Relaxed structures: WIr

Biaxial strain was applied to WIr in the (001) plane. Positive strain is tensile. The atoms and the rest of the lattice relaxed, so that the only stress is the imposed one.

WIr (Pmma), -0.75% biaxial strain in the (001) plane, relaxed in PBEsol (our DFT code):
{"group": "Pmma", "cell": {"a": 4.408, "b": 2.736, "c": 4.831}, "sites": [["Ir", "2f", 0.25, 0.5, 0.3242], ["W", "2e", 0.25, 0, 0.8283]]}

WIr (Pmma), -0.75% biaxial strain in the (001) plane, relaxed in r2SCAN (our DFT code):
{"group": "Pmma", "cell": {"a": 4.424, "b": 2.746, "c": 4.848}, "sites": [["Ir", "2f", 0.25, 0.5, 0.3232], ["W", "2e", 0.25, 0, 0.8282]]}

WIr (Pmma), -0.75% biaxial strain in the (001) plane, relaxed in PBE (SIESTA):
{"group": "Pmma", "cell": {"a": 4.455, "b": 2.765, "c": 4.88}, "sites": [["Ir", "2f", 0.25, 0.5, 0.3237], ["W", "2e", 0.25, 0, 0.8276]]}

WIr (Pmma), +0.75% biaxial strain in the (001) plane, relaxed in PBEsol (our DFT code):
{"group": "Pmma", "cell": {"a": 4.474, "b": 2.777, "c": 4.785}, "sites": [["Ir", "2f", 0.25, 0.5, 0.323], ["W", "2e", 0.25, 0, 0.8266]]}

WIr (Pmma), +0.75% biaxial strain in the (001) plane, relaxed in r2SCAN (our DFT code):
{"group": "Pmma", "cell": {"a": 4.491, "b": 2.787, "c": 4.802}, "sites": [["Ir", "2f", 0.25, 0.5, 0.3223], ["W", "2e", 0.25, 0, 0.8266]]}

WIr (Pmma), +0.75% biaxial strain in the (001) plane, relaxed in PBE (SIESTA):
{"group": "Pmma", "cell": {"a": 4.522, "b": 2.806, "c": 4.832}, "sites": [["Ir", "2f", 0.25, 0.5, 0.3224], ["W", "2e", 0.25, 0, 0.8262]]}

WIr (Pmma), +1.5% biaxial strain in the (001) plane, relaxed in PBEsol (our DFT code):
{"group": "Pmma", "cell": {"a": 4.508, "b": 2.798, "c": 4.764}, "sites": [["Ir", "2f", 0.25, 0.5, 0.3226], ["W", "2e", 0.25, 0, 0.8259]]}

WIr (Pmma), +1.5% biaxial strain in the (001) plane, relaxed in r2SCAN (our DFT code):
{"group": "Pmma", "cell": {"a": 4.524, "b": 2.808, "c": 4.781}, "sites": [["Ir", "2f", 0.25, 0.5, 0.322], ["W", "2e", 0.25, 0, 0.826]]}

WIr (Pmma), +1.5% biaxial strain in the (001) plane, relaxed in PBE (SIESTA):
{"group": "Pmma", "cell": {"a": 4.556, "b": 2.827, "c": 4.81}, "sites": [["Ir", "2f", 0.25, 0.5, 0.3221], ["W", "2e", 0.25, 0, 0.8257]]}

WIr (Pmma), +1.5% biaxial strain in the (001) plane, other dimensions held, relaxed in PBEsol (our DFT code):
{"group": "Pmma", "cell": {"a": 4.508, "b": 2.798, "c": 4.807}, "sites": [["Ir", "2f", 0.25, 0.5, 0.3224], ["W", "2e", 0.25, 0, 0.8264]]}

WIr (Pmma), +1.5% biaxial strain in the (001) plane, other dimensions held, relaxed in r2SCAN (our DFT code):
{"group": "Pmma", "cell": {"a": 4.524, "b": 2.808, "c": 4.825}, "sites": [["Ir", "2f", 0.25, 0.5, 0.3218], ["W", "2e", 0.25, 0, 0.8265]]}

WIr (Pmma), +1.5% biaxial strain in the (001) plane, other dimensions held, relaxed in PBE (SIESTA):
{"group": "Pmma", "cell": {"a": 4.556, "b": 2.827, "c": 4.856}, "sites": [["Ir", "2f", 0.25, 0.5, 0.322], ["W", "2e", 0.25, 0, 0.826]]}
